Relaxed structures: Zn2SiO4

In Zn2SiO4, one Zn atom in 16 was replaced by Mo or Ru. All runs used one cell of 56 atoms, in which the atoms and the lattice relaxed.

Mo substituting for Zn in Zn2SiO4 (I-42d), 1 in 16, spin-polarized, relaxed in HSE06:
{"group": "C2", "cell": {"a": 12.901, "b": 14.264, "c": 9.472, "beta": 131.91}, "sites": [["Mo", "2b", 0, 0.9894, 0.5], ["O", "4c", 0.0974, 0.6591, 0.2235], ["O", "4c", 0.1072, 0.4084, 0.7349], ["O", "4c", 0.109, 0.1555, 0.2367], ["O", "4c", 0.1228, 0.9677, 0.2711], ["O", "4c", 0.1239, 0.9026, 0.7468], ["O", "4c", 0.1241, 0.2201, 0.771], ["O", "4c", 0.1258, 0.4693, 0.2663], ["O", "4c", 0.1287, 0.7135, 0.7679], ["O", "4c", 0.1392, 0.3166, 0.0571], ["O", "4c", 0.146, 0.5689, 0.5585], ["O", "4c", 0.1468, 0.8231, 0.0599], ["O", "4c", 0.1557, 0.5541, 0.0477], ["O", "4c", 0.1565, 0.0854, 0.584], ["O", "4c", 0.1619, 0.0525, 0.0585], ["O", "4c", 0.1632, 0.3067, 0.5592], ["O", "4c", 0.1659, 0.7998, 0.5577], ["Si", "4c", 0.1784, 0.5664, 0.2383], ["Si", "4c", 0.1871, 0.314, 0.7517], ["Si", "4c", 0.1877, 0.0608, 0.2526], ["Si", "4c", 0.1955, 0.8068, 0.7547], ["Zn", "2a", 0, 0.2277, 0], ["Zn", "2a", 0, 0.7402, 0], ["Zn", "2b", 0, 0.4836, 0.5], ["Zn", "4c", 0.0737, 0.6853, 0.4038], ["Zn", "4c", 0.0761, 0.4345, 0.9083], ["Zn", "4c", 0.0784, 0.1916, 0.4066], ["Zn", "4c", 0.0794, 0.9377, 0.9035], ["Zn", "4c", 0.2481, 0.1383, 0.9971], ["Zn", "4c", 0.2499, 0.891, 0.5025]]}

Mo substituting for Zn in Zn2SiO4 (I-42d), 1 in 16, spin-polarized, relaxed in PBEsol:
{"group": "C2", "cell": {"a": 12.8, "b": 14.241, "c": 9.437, "beta": 131.73}, "sites": [["Mo", "2b", 0, 0.9868, 0.5], ["O", "4c", 0.0987, 0.66, 0.2243], ["O", "4c", 0.107, 0.4096, 0.7346], ["O", "4c", 0.1088, 0.1566, 0.2376], ["O", "4c", 0.1224, 0.9667, 0.27], ["O", "4c", 0.1237, 0.2195, 0.7708], ["O", "4c", 0.1248, 0.9049, 0.7467], ["O", "4c", 0.1261, 0.4682, 0.2674], ["O", "4c", 0.1283, 0.7133, 0.7694], ["O", "4c", 0.1377, 0.3167, 0.0549], ["O", "4c", 0.1445, 0.5691, 0.5566], ["O", "4c", 0.1451, 0.8235, 0.0567], ["O", "4c", 0.1531, 0.0841, 0.5833], ["O", "4c", 0.1553, 0.5535, 0.0453], ["O", "4c", 0.161, 0.0533, 0.0562], ["O", "4c", 0.1637, 0.3065, 0.5579], ["O", "4c", 0.1644, 0.7991, 0.5555], ["Si", "4c", 0.1788, 0.5658, 0.2379], ["Si", "4c", 0.1875, 0.3143, 0.7518], ["Si", "4c", 0.1879, 0.0611, 0.2525], ["Si", "4c", 0.1957, 0.8068, 0.7549], ["Zn", "2a", 0, 0.2268, 0], ["Zn", "2a", 0, 0.74, 0], ["Zn", "2b", 0, 0.4832, 0.5], ["Zn", "4c", 0.0736, 0.6848, 0.4037], ["Zn", "4c", 0.0753, 0.4341, 0.9076], ["Zn", "4c", 0.0785, 0.1914, 0.4081], ["Zn", "4c", 0.0795, 0.9385, 0.9041], ["Zn", "4c", 0.2476, 0.1389, 0.9961], ["Zn", "4c", 0.2479, 0.8913, 0.5016]]}

Mo substituting for Zn in Zn2SiO4 (I-42d), 1 in 16, spin-polarized, relaxed in r2SCAN:
{"group": "C2", "cell": {"a": 12.833, "b": 14.247, "c": 9.43, "beta": 131.78}, "sites": [["Mo", "2b", 0, 0.9896, 0.5], ["O", "4c", 0.0967, 0.6597, 0.2228], ["O", "4c", 0.1071, 0.409, 0.7352], ["O", "4c", 0.1092, 0.1557, 0.2372], ["O", "4c", 0.1228, 0.9671, 0.2712], ["O", "4c", 0.1239, 0.2203, 0.7717], ["O", "4c", 0.1249, 0.9028, 0.7474], ["O", "4c", 0.1261, 0.4691, 0.2668], ["O", "4c", 0.1292, 0.7129, 0.7686], ["O", "4c", 0.1381, 0.3164, 0.0565], ["O", "4c", 0.1454, 0.5688, 0.5576], ["O", "4c", 0.1463, 0.8235, 0.0586], ["O", "4c", 0.1547, 0.5539, 0.0459], ["O", "4c", 0.1565, 0.0863, 0.5851], ["O", "4c", 0.1613, 0.0525, 0.0573], ["O", "4c", 0.163, 0.3068, 0.5586], ["O", "4c", 0.1655, 0.7992, 0.5564], ["Si", "4c", 0.1777, 0.5667, 0.2375], ["Si", "4c", 0.1871, 0.3143, 0.7521], ["Si", "4c", 0.1879, 0.0606, 0.2527], ["Si", "4c", 0.196, 0.8064, 0.7548], ["Zn", "2a", 0, 0.2268, 0], ["Zn", "2a", 0, 0.7409, 0], ["Zn", "2b", 0, 0.4834, 0.5], ["Zn", "4c", 0.0729, 0.6849, 0.4034], ["Zn", "4c", 0.0755, 0.4341, 0.9085], ["Zn", "4c", 0.0783, 0.1919, 0.4067], ["Zn", "4c", 0.0792, 0.9379, 0.9026], ["Zn", "4c", 0.2475, 0.1381, 0.9962], ["Zn", "4c", 0.2496, 0.891, 0.5027]]}

Mo substituting for Zn in Zn2SiO4 (I-42d), 1 in 16, spin-polarized, relaxed in r2SCAN+rVV10:
{"group": "C2", "cell": {"a": 12.788, "b": 14.218, "c": 9.396, "beta": 131.76}, "sites": [["Mo", "2b", 0, 0.9894, 0.5], ["O", "4c", 0.0972, 0.6602, 0.2234], ["O", "4c", 0.1076, 0.4095, 0.7362], ["O", "4c", 0.1099, 0.1559, 0.2384], ["O", "4c", 0.1227, 0.9667, 0.2709], ["O", "4c", 0.1236, 0.2202, 0.7716], ["O", "4c", 0.126, 0.9032, 0.7483], ["O", "4c", 0.1261, 0.4688, 0.2663], ["O", "4c", 0.1292, 0.7125, 0.7681], ["O", "4c", 0.1376, 0.3159, 0.056], ["O", "4c", 0.145, 0.5683, 0.5567], ["O", "4c", 0.146, 0.8234, 0.0576], ["O", "4c", 0.1537, 0.5542, 0.0443], ["O", "4c", 0.1562, 0.0864, 0.5857], ["O", "4c", 0.1606, 0.0528, 0.0564], ["O", "4c", 0.1623, 0.3072, 0.5578], ["O", "4c", 0.1648, 0.7993, 0.5552], ["Si", "4c", 0.1776, 0.5668, 0.237], ["Si", "4c", 0.1871, 0.3145, 0.7524], ["Si", "4c", 0.1879, 0.0605, 0.2529], ["Si", "4c", 0.1962, 0.8062, 0.7547], ["Zn", "2a", 0, 0.226, 0], ["Zn", "2a", 0, 0.741, 0], ["Zn", "2b", 0, 0.4831, 0.5], ["Zn", "4c", 0.0728, 0.6846, 0.4037], ["Zn", "4c", 0.0754, 0.4338, 0.9092], ["Zn", "4c", 0.0784, 0.1919, 0.4074], ["Zn", "4c", 0.0793, 0.9381, 0.9026], ["Zn", "4c", 0.2473, 0.1382, 0.9959], ["Zn", "4c", 0.2497, 0.891, 0.5028]]}

Ru substituting for Zn in Zn2SiO4 (I-42d), 1 in 16, spin-polarized, relaxed in HSE06:
{"group": "C2", "cell": {"a": 12.895, "b": 14.237, "c": 9.482, "beta": 132.13}, "sites": [["O", "4c", 0.102, 0.6589, 0.2269], ["O", "4c", 0.1073, 0.4084, 0.7353], ["O", "4c", 0.109, 0.1558, 0.237], ["O", "4c", 0.121, 0.9039, 0.743], ["O", "4c", 0.1235, 0.9673, 0.27], ["O", "4c", 0.1246, 0.2198, 0.7716], ["O", "4c", 0.127, 0.4687, 0.2667], ["O", "4c", 0.1274, 0.7143, 0.7659], ["O", "4c", 0.1403, 0.3172, 0.0577], ["O", "4c", 0.1456, 0.569, 0.558], ["O", "4c", 0.1459, 0.8228, 0.0578], ["O", "4c", 0.1515, 0.0829, 0.5798], ["O", "4c", 0.1568, 0.5542, 0.0482], ["O", "4c", 0.1616, 0.053, 0.058], ["O", "4c", 0.1629, 0.3063, 0.5597], ["O", "4c", 0.1653, 0.8008, 0.5565], ["Ru", "2b", 0, 0.9883, 0.5], ["Si", "4c", 0.1817, 0.5653, 0.2405], ["Si", "4c", 0.1875, 0.3139, 0.7526], ["Si", "4c", 0.1876, 0.061, 0.2519], ["Si", "4c", 0.1937, 0.808, 0.7522], ["Zn", "2a", 0, 0.2286, 0], ["Zn", "2a", 0, 0.7391, 0], ["Zn", "2b", 0, 0.4836, 0.5], ["Zn", "4c", 0.075, 0.6854, 0.404], ["Zn", "4c", 0.0758, 0.4349, 0.9077], ["Zn", "4c", 0.0778, 0.1908, 0.4069], ["Zn", "4c", 0.0786, 0.938, 0.9017], ["Zn", "4c", 0.2488, 0.139, 0.9991], ["Zn", "4c", 0.2498, 0.3907, 0.4987]]}

Ru substituting for Zn in Zn2SiO4 (I-42d), 1 in 16, spin-polarized, relaxed in PBEsol:
{"group": "C2", "cell": {"a": 12.787, "b": 14.246, "c": 9.427, "beta": 131.97}, "sites": [["O", "4c", 0.1027, 0.6598, 0.2267], ["O", "4c", 0.107, 0.4098, 0.7355], ["O", "4c", 0.1089, 0.1564, 0.238], ["O", "4c", 0.1217, 0.9048, 0.7411], ["O", "4c", 0.1233, 0.9662, 0.2694], ["O", "4c", 0.1244, 0.2199, 0.7732], ["O", "4c", 0.1274, 0.7133, 0.7666], ["O", "4c", 0.1283, 0.468, 0.268], ["O", "4c", 0.1384, 0.3172, 0.0562], ["O", "4c", 0.144, 0.8238, 0.0537], ["O", "4c", 0.144, 0.5689, 0.5558], ["O", "4c", 0.1488, 0.0842, 0.5826], ["O", "4c", 0.1546, 0.5537, 0.0433], ["O", "4c", 0.1604, 0.0532, 0.0551], ["O", "4c", 0.1628, 0.3063, 0.5585], ["O", "4c", 0.1645, 0.7994, 0.5532], ["Ru", "2b", 0, 0.9881, 0.5], ["Si", "4c", 0.1818, 0.5652, 0.2389], ["Si", "4c", 0.1877, 0.0608, 0.2518], ["Si", "4c", 0.188, 0.3145, 0.7536], ["Si", "4c", 0.1941, 0.8073, 0.7514], ["Zn", "2a", 0, 0.2272, 0], ["Zn", "2a", 0, 0.7398, 0], ["Zn", "2b", 0, 0.4832, 0.5], ["Zn", "4c", 0.0745, 0.434, 0.9075], ["Zn", "4c", 0.0746, 0.6845, 0.4034], ["Zn", "4c", 0.0777, 0.1908, 0.4083], ["Zn", "4c", 0.0786, 0.939, 0.8992], ["Zn", "4c", 0.2481, 0.1392, 0.9981], ["Zn", "4c", 0.2487, 0.8908, 0.5005]]}

Ru substituting for Zn in Zn2SiO4 (I-42d), 1 in 16, spin-polarized, relaxed in r2SCAN:
{"group": "C2", "cell": {"a": 12.83, "b": 14.225, "c": 9.437, "beta": 132.05}, "sites": [["O", "4c", 0.1016, 0.6594, 0.2263], ["O", "4c", 0.1073, 0.4091, 0.7358], ["O", "4c", 0.1094, 0.1559, 0.2379], ["O", "4c", 0.1228, 0.9041, 0.7442], ["O", "4c", 0.1237, 0.9667, 0.27], ["O", "4c", 0.1245, 0.22, 0.7726], ["O", "4c", 0.1275, 0.4686, 0.267], ["O", "4c", 0.1278, 0.7137, 0.7662], ["O", "4c", 0.1391, 0.3168, 0.0571], ["O", "4c", 0.1448, 0.5689, 0.5569], ["O", "4c", 0.1452, 0.8233, 0.0561], ["O", "4c", 0.1513, 0.0842, 0.5814], ["O", "4c", 0.1555, 0.554, 0.0458], ["O", "4c", 0.1609, 0.053, 0.0565], ["O", "4c", 0.1625, 0.3064, 0.5591], ["O", "4c", 0.1646, 0.8003, 0.5546], ["Ru", "2b", 0, 0.9883, 0.5], ["Si", "4c", 0.1812, 0.5656, 0.2395], ["Si", "4c", 0.1876, 0.3142, 0.7532], ["Si", "4c", 0.1878, 0.0608, 0.2522], ["Si", "4c", 0.1943, 0.8075, 0.7522], ["Zn", "2a", 0, 0.2274, 0], ["Zn", "2a", 0, 0.7399, 0], ["Zn", "2b", 0, 0.4834, 0.5], ["Zn", "4c", 0.0743, 0.685, 0.4035], ["Zn", "4c", 0.0751, 0.4343, 0.908], ["Zn", "4c", 0.0775, 0.191, 0.407], ["Zn", "4c", 0.0782, 0.9384, 0.9001], ["Zn", "4c", 0.2484, 0.1387, 0.9984], ["Zn", "4c", 0.2499, 0.3906, 0.4986]]}

Ru substituting for Zn in Zn2SiO4 (I-42d), 1 in 16, spin-polarized, relaxed in r2SCAN+rVV10:
{"group": "C2", "cell": {"a": 12.789, "b": 14.195, "c": 9.402, "beta": 132.02}, "sites": [["O", "4c", 0.1023, 0.6599, 0.2271], ["O", "4c", 0.1079, 0.4096, 0.7369], ["O", "4c", 0.1101, 0.1561, 0.2393], ["O", "4c", 0.1234, 0.9663, 0.2696], ["O", "4c", 0.1243, 0.2199, 0.7725], ["O", "4c", 0.1243, 0.9045, 0.7453], ["O", "4c", 0.1276, 0.4683, 0.2664], ["O", "4c", 0.1277, 0.7133, 0.7654], ["O", "4c", 0.1385, 0.3163, 0.0567], ["O", "4c", 0.1445, 0.5683, 0.5561], ["O", "4c", 0.1449, 0.8231, 0.0551], ["O", "4c", 0.151, 0.0842, 0.5823], ["O", "4c", 0.154, 0.5545, 0.0436], ["O", "4c", 0.16, 0.0534, 0.0556], ["O", "4c", 0.1618, 0.3069, 0.5583], ["O", "4c", 0.1638, 0.8006, 0.5532], ["Ru", "2b", 0, 0.9881, 0.5], ["Si", "4c", 0.181, 0.5657, 0.2388], ["Si", "4c", 0.1876, 0.3144, 0.7536], ["Si", "4c", 0.1878, 0.0606, 0.2524], ["Si", "4c", 0.1946, 0.8073, 0.752], ["Zn", "2a", 0, 0.2265, 0], ["Zn", "2a", 0, 0.74, 0], ["Zn", "2b", 0, 0.483, 0.5], ["Zn", "4c", 0.0742, 0.6847, 0.4037], ["Zn", "4c", 0.075, 0.4339, 0.9087], ["Zn", "4c", 0.0777, 0.191, 0.4078], ["Zn", "4c", 0.0784, 0.9385, 0.8999], ["Zn", "4c", 0.2483, 0.1388, 0.9984], ["Zn", "4c", 0.2497, 0.3907, 0.4984]]}
